Crystal record: Cu2ZnHfS4 (I-4)

The starting structure is that of Cu2ZnSnS4 (I-4), with Sn replaced by Hf.

The geometry is from PBEsol (VASP, 500 eV cutoff) under symmetry constraints. Values from the machine-learned potential PET-OMAD-S follow a separate relaxation.

Computing times, on virtual CPUs of a shared server
Method | k-points | One run
PBEsol (VASP) | 6×6×6 | 3.5 min on 1 CPU
revTPSS (VASP) | 6×6×6 | 14 min on 2 CPUs
PET-OMAD-S | n/a | under 1 s on 1 CPU
One run is the wall time to compute the 8-atom cell from scratch, at fixed geometry with those k-points, plus any analysis of its bands, orbitals and charges, which differs between methods.

The formation energy's elemental references include the S8 molecule.

{"space_group": "I-4 (No. 82)", "abc_angstrom": [5.335, 5.335, 10.814], "angles": [90, 90, 90], "sites": [["S", "8g", 0.2436, 0.2374, 0.1282], ["Cu", "2a", 0, 0, 0], ["Cu", "2d", 0.5, 0, 0.25], ["Zn", "2c", 0, 0.5, 0.25], ["Hf", "2b", 0, 0, 0.5]]}

Hf has 4 S at 2.40 Å; Zn has 4 S at 2.32 Å; Cu has 4 S at 2.28 Å.

At 0 K, PBEsol finds no imaginary vibration at the zone centre.

Property | Method and value
Band gap (eV) | PBEsol gives 1.28
Formation energy (eV/atom) | PBEsol gives −0.802, PET-OMAD-S gives −0.807
Volume per atom (Å³) | PBEsol gives 19.24, PET-OMAD-S gives 19.20
Bulk modulus (GPa) | PET-OMAD-S gives 83
Harmonic-mean electron mass (m_e) | PBEsol gives 0.567
Highest TO phonon at Γ (cm⁻¹) | PBEsol gives 372, PET-OMAD-S gives 373

In PBEsol the gap is indirect; the valence edge is mainly Cu d and S p; the conduction edge is mainly Hf d.